Hf2ZrTiGe4 (P2/m)

This crystal was modelled from Hf2ZrTiC4 (P2/m; itself made from HfC by substitution) by replacing C by Ge.

Method
VASP relaxed the cell in PBEsol, with PBE PAW potentials (Ti_sv, Ge_d, Zr_sv, Hf_pv), a 520 eV cutoff, Gaussian smearing of 0.1 eV. A copy was also relaxed with the machine-learned potential SevenNet-l3i5.

Computing times, on virtual CPUs of a shared server
Method | k-points | One run
PBEsol (VASP) | 6×10×6 | 2.6 min on 6 CPUs
r2SCAN (VASP) | 6×10×6 | 4.4 min on 8 CPUs
SevenNet-l3i5 | n/a | under 1 s on 1 CPU
One run is the wall time to compute the 8-atom cell from scratch, at fixed geometry with those k-points, plus any analysis of its bands, orbitals and charges, which differs between methods.

The density of states is a broadened average over interpolated bands, and can be 20% or more from the value at the Fermi level itself.

Structure
The crystal is monoclinic (P2/m). Its primitive cell in extended XYZ format, in Å:
8
Lattice="0 -2.176 6.1259 3.771 0 0 0 6.5295 -0.0021" pbc="T T T"
Ge 0 0.033 4.656
Ge 0 4.321 1.468
Ge 1.886 1.121 1.491
Ge 1.886 3.232 4.633
Ti 1.886 3.265 -0.001
Zr 0 2.177 3.062
Hf 0 0 0
Hf 1.886 -1.088 3.063

Properties
Property | Method and value
Formation energy (eV/atom) | PBEsol gives −0.644, SevenNet-l3i5 gives −0.625
Volume per atom (Å³) | PBEsol gives 18.85, SevenNet-l3i5 gives 19.62
Bulk modulus (GPa) | SevenNet-l3i5 gives 123
Density of states at E_F (states/eV per atom) | PBEsol gives 0.27

It has no band gap in PBEsol, and the states at the Fermi level are mainly Ge p, Ti d and Hf d.

Stability
At 0 K, SevenNet-l3i5 finds no imaginary vibration in a supercell of 64 atoms.